Crystal record: Hf6CoZn2 (P-62m)

The starting structure is a calculated one from the Alexandria database (agm005815974).

Method
Structure relaxed by r2SCAN in the program VASP. Also run on that structure: the hybrid HSE06 (VASP). Relaxed separately: PBEsol (VASP) and the machine-learned potential MACE-MPA-0.

Computing times, on virtual CPUs of a shared Intel Xeon server
Method | k-points | One run
r2SCAN (VASP) | 5×5×10 | not given
r2SCAN (GPAW) | 5×5×10 | 8.3 min on 8 CPUs
PBEsol (VASP) | 5×5×10 | not given
MN15-L (VASP) | 5×5×10 | not given
SCAN (VASP) | 5×5×10 | not given
HSE06 (VASP) | 6×6×10 | not given
MACE-MPA-0 | n/a | under 1 s on 1 CPU
PBEsol+DMFT (w2dynamics) | 10×6×6 | not given
One run is the wall time to compute the 9-atom cell from scratch, at fixed geometry with those k-points, plus any analysis of its bands, orbitals and charges, which differs between methods. HSE06 (VASP) takes its exact exchange from every second k-point along each axis. DMFT's k-points and times are for primitive cells, which can have fewer atoms, and one run covers its bands and all the iterations of its loop.

The properties listed below are for a state with no moment on Co. HSE06 tends to make a metal's bands too wide and its moments too large, so a GGA is often nearer to measurement. The density of states is a broadened average over interpolated bands, and can be 20% or more from the value at the Fermi level itself. The k-mesh alone can make changes of about 3% in the density of states, so its trend here is hardly resolved.

Properties
Property | Method and value
Formation energy (eV/atom) | r2SCAN gives −0.183, PBEsol gives −0.207, MACE-MPA-0 gives −0.204
Bulk modulus (GPa) | PBEsol gives 122, MACE-MPA-0 gives 107
Density of states within 0.4 eV of E_F (states/eV per atom) | r2SCAN gives 1.07, PBEsol gives 1.09, HSE06 gives 0.82
Shear modulus (GPa) | PBEsol gives 46, MACE-MPA-0 gives 41

Stability
At 0 K, PBEsol finds no imaginary vibration at the zone centre, though MACE-MPA-0 finds it unstable, with imaginary vibration in a supercell of 36 atoms (down to 62i cm⁻¹).

Structure
The crystal is hexagonal (P-62m). Its primitive cell in extended XYZ format, in Å:
9
Lattice="7.7689 0 0 -3.8844 6.728 0 0 0 3.2489" pbc="T T T"
Co 0 0 0
Zn 3.884 2.243 1.624
Zn 0 4.485 1.624
Hf -2.332 4.04 0
Hf 4.665 0 0
Hf 1.552 2.688 0
Hf -0.967 1.675 1.624
Hf 1.934 0 1.624
Hf 2.917 5.053 1.624